Relaxed structures: Pb4C3Ge

The amount of B in Pb4C3Ge was varied, by putting it in place of one C atom (site 1 of 2) in cells of 32 and 16 atoms. In each cell the atoms and the lattice relaxed.

B substituting for C (site 1 of 2) in Pb4C3Ge (P-4m2), 8.33% B, relaxed in r2SCAN (VASP):
32
Lattice="0 -7.7455 0 7.7367 0 0 -3.8684 -3.8727 11.6403" pbc="T T T"
C 1.919 -5.814 0.01
C 5.818 -5.814 0.01
C 1.919 -1.932 0.01
C 5.818 -1.932 0.01
Pb 0 -5.829 1.302
Pb 3.868 -5.826 1.282
Pb 0 -1.916 1.302
Pb 3.868 -1.919 1.282
C 3.868 -7.745 2.642
C 0 -3.873 2.599
C 3.868 -3.873 2.582
C 0 -7.745 2.656
Pb 1.946 -3.873 3.877
Pb 5.791 -3.873 3.877
Pb 1.935 -7.745 3.956
Pb 5.802 -7.745 3.956
Ge -1.924 -5.76 5.817
Ge 1.924 -5.76 5.817
Ge -1.924 -1.985 5.817
Ge 1.924 -1.985 5.817
Pb 0 -9.695 7.718
Pb 3.868 -9.669 7.732
Pb 0 -5.796 7.718
Pb 3.868 -5.822 7.732
B 0 -7.745 9
C 0 -3.873 8.988
C 3.868 -3.873 9.017
C 3.868 -7.745 9.057
Pb -1.922 -7.745 10.346
Pb 1.922 -7.745 10.346
Pb -1.931 -3.873 10.344
Pb 1.931 -3.873 10.344

B substituting for C (site 1 of 2) in Pb4C3Ge (P-4m2), 8.33% B, relaxed in PBEsol (VASP):
32
Lattice="0 -7.6812 0 7.6735 0 0 -3.8367 -3.8406 11.6324" pbc="T T T"
C 1.903 -5.766 0.009
C 5.77 -5.766 0.009
C 1.903 -1.915 0.009
C 5.77 -1.915 0.009
Pb 0 -5.784 1.297
Pb 3.837 -5.781 1.277
Pb 0 -1.897 1.297
Pb 3.837 -1.9 1.277
C 0 -7.681 2.649
C 3.837 -7.681 2.635
C 0 -3.841 2.582
C 3.837 -3.841 2.565
Pb 1.919 -7.681 3.948
Pb 5.754 -7.681 3.948
Pb 1.929 -3.841 3.852
Pb 5.744 -3.841 3.852
Ge -1.905 -5.701 5.814
Ge 1.905 -5.701 5.814
Ge -1.905 -1.98 5.814
Ge 1.905 -1.98 5.814
Pb 0 -9.617 7.729
Pb 3.837 -9.589 7.739
Pb 3.837 -5.773 7.739
Pb 0 -5.745 7.729
B 0 -7.681 9.002
C 0 -3.841 8.996
C 3.837 -3.841 9.021
C 3.837 -7.681 9.058
Pb -1.907 -7.681 10.343
Pb 1.907 -7.681 10.343
Pb -1.915 -3.841 10.341
Pb 1.915 -3.841 10.341

B substituting for C (site 1 of 2) in Pb4C3Ge (P-4m2), 16.7% B, relaxed in r2SCAN (VASP):
16
Lattice="3.8653 -3.8934 0 3.8653 3.8934 0 -3.8653 0 11.58" pbc="T T T"
C 1.933 -1.947 0.022
C 1.933 1.947 0.022
Pb 3.865 -1.936 1.289
Pb 3.865 1.936 1.289
C 0 0 2.595
C 3.865 0 2.629
Pb 1.918 0 3.905
Pb 5.813 0 3.905
Ge 1.933 -1.947 5.774
Ge 1.933 1.947 5.774
Pb 0 -1.973 7.685
Pb 0 1.973 7.685
B 0 0 8.943
C 3.865 0 8.967
Pb -1.926 0 10.288
Pb 1.926 0 10.288

B substituting for C (site 1 of 2) in Pb4C3Ge (P-4m2), 16.7% B, relaxed in PBEsol (VASP):
16
Lattice="3.8299 -3.8536 0 3.8299 3.8536 0 -3.8299 0 11.6304" pbc="T T T"
C 1.915 -1.927 0.019
C 1.915 1.927 0.019
Pb 3.83 -1.916 1.286
Pb 3.83 1.916 1.286
C 0 0 2.593
C 3.83 0 2.625
Pb 1.901 0 3.896
Pb 5.759 0 3.896
Ge 1.915 -1.927 5.803
Ge 1.915 1.927 5.803
Pb 0 -1.955 7.743
Pb 0 1.955 7.743
B 0 0 8.995
C 3.83 0 9.023
Pb -1.908 0 10.341
Pb 1.908 0 10.341
